Orthorhombic Ir2Rh4Al3Ga3 from first principles

Ir2Rh4Al3Ga3 was modelled from IrRh2Ga3 (P4/mmm) by making a 1 + 1 superlattice of Ga and Al (100) planes.

Method
We optimised the atoms and lattice with plane-wave r2SCAN in our DFT code, keeping the symmetry. For comparison we relaxed it with the hybrid HSE06 (our DFT code), PBEsol (our DFT code) and the machine-learned potential PET-OMat-S.

Computing times, on virtual CPUs of a shared AMD EPYC server
Method | k-points | One run
r2SCAN (our DFT code) | 10×5×4 | 81 s on 1 CPU
r2SCAN (VASP) | 10×5×4 | not given
PBEsol (our DFT code) | 10×5×4 | 50 s on 1 CPU
r2SCAN-L (VASP) | 10×5×4 | not given
r2SCAN+SOC (our DFT code) | 10×5×4 | 1.9 min on 2 CPUs
HSE06 (our DFT code) | 10×5×4 | 91 s on 6 CPUs
HSE12s (our DFT code) | 10×5×4 | 96 s on 6 CPUs
PET-OMat-S | n/a | under 1 s on 1 CPU
One run is the wall time to compute the 12-atom cell from scratch, at fixed geometry with those k-points, plus any analysis of its bands, orbitals and charges, which differs between methods.

HSE06 tends to make a metal's bands too wide and its moments too large, so a GGA is often nearer to measurement. The density of states is a broadened average over interpolated bands, and can be 20% or more from the value at the Fermi level itself.

Structure
The crystal is orthorhombic (Pmmm). Its primitive cell in extended XYZ format, in Å:
12
Lattice="-2.996 0 0 0 0 -5.9836 0 -8.9938 0" pbc="T T T"
Al -1.498 -4.497 -4.488
Al -1.498 -1.517 -4.488
Al -1.498 -7.477 -4.488
Ga -1.498 -4.497 -1.496
Ga -1.498 -1.532 -1.496
Ga -1.498 -7.462 -1.496
Rh 0 -3.005 -5.975
Rh 0 -3.005 -3
Rh 0 -5.989 -5.975
Rh 0 -5.989 -3
Ir 0 0 -5.976
Ir 0 0 -3

Stability
At 0 K, PBEsol finds no imaginary vibration at the zone centre.

Properties
Property | Method and value
Formation energy (eV/atom) | r2SCAN gives −0.878, HSE06 gives −1.057, PBEsol gives −0.822, PET-OMat-S gives −0.802
Volume per atom (Å³) | r2SCAN gives 13.44, HSE06 gives 13.35, PBEsol gives 13.35, PET-OMat-S gives 13.83
Bulk modulus (GPa) | PBEsol gives 225, PET-OMat-S gives 194
Density of states within 0.4 eV of E_F (states/eV per atom) | r2SCAN gives 0.34, HSE06 gives 0.23, PBEsol gives 0.37
Shear modulus (GPa) | PBEsol gives 88, PET-OMat-S gives 74
Debye temperature from elasticity (K) | PBEsol gives 393, PET-OMat-S gives 364

It has no band gap in r2SCAN. It has none in HSE06 or HSE12s either.